Relaxed structures: NbS2

In a sheet of NbS2, every Nb atom was replaced by V, Ta or W. Each began in the structure of NbS2, and the atoms and the in-plane lattice relaxed within its symmetry.

A sheet of VS2, held on the lattice of NbS2, spin-polarized, relaxed in PBE (VASP):
3
Lattice="3.3445 0 0 -1.6723 2.8965 0 0 0 16.1251" pbc="T T F"
S 0 1.931 6.61
V 0 0 8.063
S 0 1.931 9.515
